Relaxed structures: TiSiO4

Biaxial strain was applied to TiSiO4 in the (001) plane. Positive strain is tensile. Indices refer to the conventional cell of the ordered crystal (Cmmm). The atoms and the rest of the lattice relaxed, so that the only stress is the imposed one.

TiSiO4 (Cmmm), -0.5% biaxial strain in the (001) plane, relaxed in PBE:
{"group": "Cmmm", "cell": {"a": 6.263, "b": 6.328, "c": 2.811}, "sites": [["O", "4g", 0.2099, 0.5, 0], ["O", "4j", 0, 0.1829, 0.5], ["Si", "2a", 0, 0, 0], ["Ti", "2c", 0, 0.5, 0.5]]}

TiSiO4 (Cmmm), +0.5% biaxial strain in the (001) plane, relaxed in PBE:
{"group": "Cmmm", "cell": {"a": 6.326, "b": 6.392, "c": 2.795}, "sites": [["O", "4g", 0.2091, 0.5, 0], ["O", "4j", 0, 0.1818, 0.5], ["Si", "2a", 0, 0, 0], ["Ti", "2c", 0, 0.5, 0.5]]}

TiSiO4 (Cmmm), +1% biaxial strain in the (001) plane, other dimensions held, relaxed in PBE:
{"group": "Cmmm", "cell": {"a": 6.357, "b": 6.423, "c": 2.802}, "sites": [["O", "4g", 0.2085, 0.5, 0], ["O", "4j", 0, 0.1813, 0.5], ["Si", "2a", 0, 0, 0], ["Ti", "2c", 0, 0.5, 0.5]]}
